Relaxed structures: In4GaAsSb4

Films of In4GaAsSb4 with (11-20) faces were cut to different thicknesses. Each has the bulk's composition, and bare surfaces. Indices refer to the conventional cell of the ordered crystal (R3m). The in-plane lattice was held at the bulk's, and all atoms relaxed.

The (11-20) surface of In4GaAsSb4 (R3m), 4.5 Å film, relaxed in r2SCAN:
20
Lattice="18.6456 0.0006 0 -1.0936 7.7437 0 0 0 15.2464" pbc="T T F"
Sb 17.384 1.385 6.086
Sb 12.941 5.897 6.103
Sb 5.264 7.527 6.111
Sb 2.194 4.519 6.337
As 9.648 2.85 6.387
In 14.936 0.573 7.254
In 7.305 2.141 7.333
In 10.484 5.172 7.304
Ga 2.994 6.864 7.283
In -0.326 3.728 7.359
In 11.031 1.3 7.942
In 6.758 6.013 7.913
In -0.872 7.6 7.887
Ga 3.541 2.992 7.963
In 14.389 4.445 7.993
Sb 2.741 0.647 8.91
As 9.101 6.722 8.859
Sb 13.488 2.025 9.144
Sb 5.811 3.655 9.136
Sb 16.837 5.257 9.16

The (11-20) surface of In4GaAsSb4 (R3m), 4.5 Å film, relaxed in PBEsol:
20
Lattice="18.549 0 0 -1.0882 7.7053 0 0 0 15.2464" pbc="T T F"
Sb 17.292 1.374 6.087
Sb 12.872 5.873 6.101
Sb 5.235 7.488 6.113
Sb 2.173 4.51 6.323
As 9.601 2.834 6.371
In 14.863 0.566 7.269
In 7.272 2.128 7.338
In 10.433 5.143 7.313
Ga 2.976 6.834 7.302
In -0.321 3.702 7.366
In 10.977 1.29 7.933
Ga 3.52 2.982 7.945
In 6.727 5.98 7.909
In -0.866 7.555 7.88
In 14.319 4.419 7.977
Sb 2.717 0.657 8.924
As 9.057 6.687 8.876
Sb 13.416 2.021 9.146
Sb 5.779 3.636 9.134
Sb 16.748 5.227 9.16

The (11-20) surface of In4GaAsSb4 (R3m), 6.7 Å film, relaxed in r2SCAN:
30
Lattice="18.6456 0.0006 0 -1.0936 7.7437 0 0 0 17.4928" pbc="T T F"
Sb 17.638 1.112 6.136
Sb 13.048 5.732 6.139
Sb 5.464 7.283 6.161
As 9.835 2.706 6.375
Sb 2.399 4.325 6.352
In 14.953 0.59 6.843
In 7.333 2.142 6.884
In -0.312 3.727 6.891
In 10.4 5.212 6.98
Ga 3.014 6.823 7.02
In 18.526 0.271 8.746
Sb 2.756 0.617 8.746
In 10.636 1.704 8.746
Sb 13.484 2.077 8.746
Ga 3.164 3.33 8.746
Sb 5.831 3.636 8.746
In 13.946 4.898 8.746
Sb 16.808 5.225 8.746
In 6.421 6.418 8.746
As 9.096 6.745 8.746
In 10.4 5.212 10.512
Ga 3.014 6.823 10.473
In 7.333 2.142 10.608
In -0.312 3.727 10.601
In 14.953 0.59 10.65
As 9.835 2.706 11.118
Sb 2.399 4.325 11.141
Sb 5.464 7.283 11.332
Sb 17.638 1.112 11.357
Sb 13.048 5.732 11.354

The (11-20) surface of In4GaAsSb4 (R3m), 6.7 Å film, relaxed in PBEsol:
30
Lattice="18.549 0 0 -1.0882 7.7053 0 0 0 17.4928" pbc="T T F"
Sb 17.552 1.095 6.144
Sb 12.986 5.698 6.146
Sb 5.443 7.235 6.168
As 9.796 2.686 6.372
Sb 2.389 4.303 6.354
In 14.882 0.579 6.875
In 7.303 2.121 6.913
In -0.308 3.698 6.92
In 10.352 5.182 7.006
Ga 3.001 6.79 7.046
In 18.421 0.287 8.746
Sb 2.734 0.63 8.746
In 10.567 1.711 8.746
Sb 13.408 2.079 8.746
Ga 3.124 3.333 8.746
Sb 5.791 3.62 8.746
In 13.858 4.894 8.746
Sb 16.712 5.209 8.746
In 6.373 6.397 8.746
As 9.042 6.72 8.746
Ga 3.001 6.79 10.447
In 10.352 5.182 10.487
In 14.882 0.579 10.618
In 7.303 2.121 10.58
In -0.308 3.698 10.573
As 9.796 2.686 11.121
Sb 2.389 4.303 11.139
Sb 17.552 1.095 11.349
Sb 12.986 5.698 11.347
Sb 5.443 7.235 11.325

The (11-20) surface of In4GaAsSb4 (R3m), 9.0 Å film, relaxed in r2SCAN:
40
Lattice="18.6456 0.0006 0 -1.0936 7.7437 0 0 0 19.7393" pbc="T T F"
Sb 17.592 1.138 6.031
Sb 13.046 5.732 6.057
Sb 5.437 7.317 6.073
As 9.818 2.71 6.418
Sb 2.44 4.307 6.393
In 14.976 0.53 6.936
In 7.346 2.093 7.021
In -0.239 3.647 7.013
In 10.488 5.167 7.133
Ga 3.065 6.793 7.113
In 18.599 0.165 8.51
In 14.099 4.774 8.52
In 6.523 6.332 8.521
In 10.697 1.616 8.671
Ga 3.249 3.237 8.71
Sb 2.782 0.558 8.804
Sb 13.523 2.013 8.827
Sb 16.907 5.157 8.83
As 9.153 6.688 8.822
Sb 5.889 3.597 8.866
Sb 17.454 1.286 10.909
As 9.7 2.816 10.917
Sb 2.235 4.429 10.935
Sb 12.976 5.885 10.913
Sb 5.342 7.469 10.873
Ga 2.703 7.109 11.029
In 10.15 5.488 11.069
In 14.646 0.902 11.219
In 7.069 2.46 11.218
In 18.053 4.037 11.229
In 11.035 1.295 12.607
Ga 3.611 2.921 12.626
In 6.799 5.965 12.719
In -0.786 7.519 12.726
In 14.429 4.401 12.803
Sb 2.987 0.436 13.346
As 9.271 6.582 13.322
Sb 13.593 1.86 13.683
Sb 5.984 3.445 13.666
Sb 17.045 5.009 13.709

The (11-20) surface of In4GaAsSb4 (R3m), 9.0 Å film, relaxed in PBEsol:
40
Lattice="18.549 0 0 -1.0882 7.7053 0 0 0 19.7393" pbc="T T F"
Sb 17.492 1.13 6.04
Sb 12.982 5.704 6.065
Sb 5.408 7.279 6.079
As 9.774 2.692 6.425
Sb 2.431 4.287 6.403
In 14.9 0.519 6.979
In 7.313 2.073 7.06
In -0.23 3.616 7.051
Ga 3.052 6.76 7.144
In 10.447 5.135 7.165
In 18.498 0.167 8.506
In 14.029 4.755 8.516
In 6.485 6.3 8.515
In 10.638 1.613 8.68
Ga 3.223 3.226 8.716
Sb 2.758 0.563 8.817
Sb 16.82 5.134 8.849
As 9.104 6.659 8.831
Sb 13.45 2.009 8.85
Sb 5.854 3.58 8.888
Sb 17.364 1.281 10.891
As 9.648 2.806 10.908
Sb 2.214 4.416 10.922
Sb 12.906 5.862 10.889
Sb 5.31 7.433 10.851
Ga 2.679 7.079 11.023
In 10.094 5.465 11.059
In 14.573 0.902 11.223
In 7.029 2.447 11.225
In 17.954 4.02 11.233
In 10.991 1.282 12.574
Ga 3.597 2.907 12.595
In 6.768 5.925 12.679
In -0.775 7.469 12.688
In 14.356 4.372 12.76
Sb 2.975 0.434 13.337
As 9.23 6.544 13.315
Sb 13.526 1.851 13.674
Sb 5.952 3.427 13.66
Sb 16.948 4.983 13.699
